Trigonal NiBi2SnO6 from first principles

The starting structure is that of BiFeO3 (R3c), with Fe replaced by equal parts of Ni and Sn in one ordered arrangement.

The geometry is from PBEsol (GPAW, 800 eV cutoff) under symmetry constraints. Single-point runs followed with the hybrid PBEsol0 (VASP) and PBE+U (VASP; U = 5.3 eV on Ni d).

Computing times, on virtual CPUs of a shared server
Method | k-points | One run
PBEsol (GPAW) | 6×6×6 | 3.1 min on 8 CPUs
PBE+U (VASP) | 6×6×6 | not given
r2SCAN (VASP) | 6×6×6 | not given
PBEsol0 (VASP) | 3×3×3 | not given
One run is the wall time to compute the 10-atom cell from scratch, at fixed geometry with those k-points, plus any analysis of its bands, orbitals and charges, which differs between methods.

The PBEsol0 k-mesh misses a band edge, which was reached by a step of 0.35 eV along the PBEsol bands. Spin-orbit coupling is left out of the properties listed below, though the crystal holds Bi. In PBEsol, the valence edge lies off the points of symmetry and was only roughly located, which at times puts the hole mass 10% or more off. The spins were started parallel, and another order may lie lower.

Property | PBEsol | PBEsol0 | PBE+U
Band gap (eV) | 0.84 | 4.46 | 2.57
Formation energy (eV/atom) | −1.239 | n/a | n/a
Spin moment per atom (μB) | 0.20 | 0.20 | 0.20
Volume per atom (Å³) | 12.93 | n/a | n/a
Harmonic-mean electron mass (m_e) | 1.117 | n/a | 0.778
Harmonic-mean hole mass (m_e) | 4.22 | n/a | 2.22

In PBEsol the valence edge is mainly Ni d; the conduction edge is mainly Ni d.

At 0 K, the machine-learned potential MACE-MPA-0 finds no imaginary vibration in a supercell of 80 atoms.

The crystal is trigonal (R3). Its primitive cell in fractional coordinates:
a, b, c = 5.682, 5.682, 5.682 Å; α, β, γ = 59.86°, 59.86°, 59.86°
O 0.0495 0.8807 0.4257
O 0.8807 0.4257 0.0495
O 0.4257 0.0495 0.8807
O 0.5462 0.9305 0.3861
O 0.9305 0.3861 0.5462
O 0.3861 0.5462 0.9305
Ni 0.72 0.72 0.72
Sn 0.2198 0.2198 0.2198
Bi 0.4978 0.4978 0.4978
Bi 0.9976 0.9976 0.9976